Relaxed structures: Cu4Zn5

In Cu4Zn5, one Zn atom in 15 (next to 6 Cu and 6 Zn) was replaced by Cd or Hg. All runs used one cell of 27 atoms, in which the atoms and the lattice relaxed.

Cu4Zn5 (I4/mmm), relaxed in r2SCAN (VASP):
{"group": "I4/mmm", "cell": {"a": 7.942, "c": 3.617}, "sites": [["Cu", "8h", 0.1668, 0.1668, 0.5], ["Zn", "2a", 0, 0, 0], ["Zn", "8i", 0, 0.3278, 0]]}

Cu4Zn5 (I4/mmm), relaxed in PBEsol (VASP):
{"group": "I4/mmm", "cell": {"a": 7.901, "c": 3.611}, "sites": [["Cu", "8h", 0.1668, 0.1668, 0.5], ["Zn", "2a", 0, 0, 0], ["Zn", "8i", 0, 0.3278, 0]]}

Cd substituting for Zn (next to 6 Cu and 6 Zn) in Cu4Zn5 (I4/mmm), 1 in 15, relaxed in r2SCAN (VASP):
{"group": "Imm2", "cell": {"a": 8.001, "b": 10.918, "c": 8.002}, "sites": [["Cd", "2a", 0, 0, 0.6698], ["Cu", "4c", 0.1605, 0.5, 0.1665], ["Cu", "4c", 0.1664, 0.5, 0.8332], ["Cu", "8e", 0.1671, 0.1663, 0.1669], ["Cu", "8e", 0.1707, 0.1696, 0.8367], ["Zn", "2a", 0, 0, 0.0051], ["Zn", "2a", 0, 0, 0.3232], ["Zn", "4c", 0.1721, 0.5, 0.4998], ["Zn", "4d", 0, 0.3327, 0.6726], ["Zn", "4d", 0, 0.3328, 0.3276], ["Zn", "4d", 0, 0.3329, 0.0002], ["Zn", "8e", 0.176, 0.1694, 0.4969]]}

Cd substituting for Zn (next to 6 Cu and 6 Zn) in Cu4Zn5 (I4/mmm), 1 in 15, relaxed in PBEsol (VASP):
{"group": "Imm2", "cell": {"a": 7.964, "b": 10.886, "c": 7.963}, "sites": [["Cd", "2a", 0, 0, 0.6694], ["Cu", "4c", 0.1607, 0.5, 0.1666], ["Cu", "4c", 0.1663, 0.5, 0.8333], ["Cu", "8e", 0.1671, 0.1662, 0.1669], ["Cu", "8e", 0.1705, 0.1695, 0.8365], ["Zn", "2a", 0, 0, 0.0047], ["Zn", "2a", 0, 0, 0.3233], ["Zn", "4c", 0.1721, 0.5, 0.4999], ["Zn", "4d", 0, 0.3328, 0.3276], ["Zn", "4d", 0, 0.3329, 0.6727], ["Zn", "4d", 0, 0.3329, 0.0002], ["Zn", "8e", 0.176, 0.1694, 0.4971]]}

Hg substituting for Zn (next to 6 Cu and 6 Zn) in Cu4Zn5 (I4/mmm), 1 in 15, relaxed in r2SCAN (VASP):
{"group": "Imm2", "cell": {"a": 8.12, "b": 10.654, "c": 8.111}, "sites": [["Cu", "4c", 0.1598, 0.5, 0.1674], ["Cu", "4c", 0.1666, 0.5, 0.8333], ["Cu", "8e", 0.1675, 0.1656, 0.1673], ["Cu", "8e", 0.1717, 0.1704, 0.8363], ["Hg", "2a", 0, 0, 0.6681], ["Zn", "2a", 0, 0, 0.0042], ["Zn", "2a", 0, 0, 0.3222], ["Zn", "4c", 0.1723, 0.5, 0.4996], ["Zn", "4d", 0, 0.3321, 0.3275], ["Zn", "4d", 0, 0.3327, 0.0005], ["Zn", "4d", 0, 0.3339, 0.6732], ["Zn", "8e", 0.1776, 0.1701, 0.4971]]}

Hg substituting for Zn (next to 6 Cu and 6 Zn) in Cu4Zn5 (I4/mmm), 1 in 15, relaxed in PBEsol (VASP):
{"group": "Imm2", "cell": {"a": 8.08, "b": 10.622, "c": 8.072}, "sites": [["Cu", "4c", 0.16, 0.5, 0.1675], ["Cu", "4c", 0.1664, 0.5, 0.8331], ["Cu", "8e", 0.1675, 0.1656, 0.1673], ["Cu", "8e", 0.1716, 0.1702, 0.8363], ["Hg", "2a", 0, 0, 0.6679], ["Zn", "2a", 0, 0, 0.004], ["Zn", "2a", 0, 0, 0.3223], ["Zn", "4c", 0.1722, 0.5, 0.4998], ["Zn", "4d", 0, 0.3321, 0.3275], ["Zn", "4d", 0, 0.3327, 0.0005], ["Zn", "4d", 0, 0.3336, 0.6732], ["Zn", "8e", 0.1775, 0.1699, 0.4971]]}
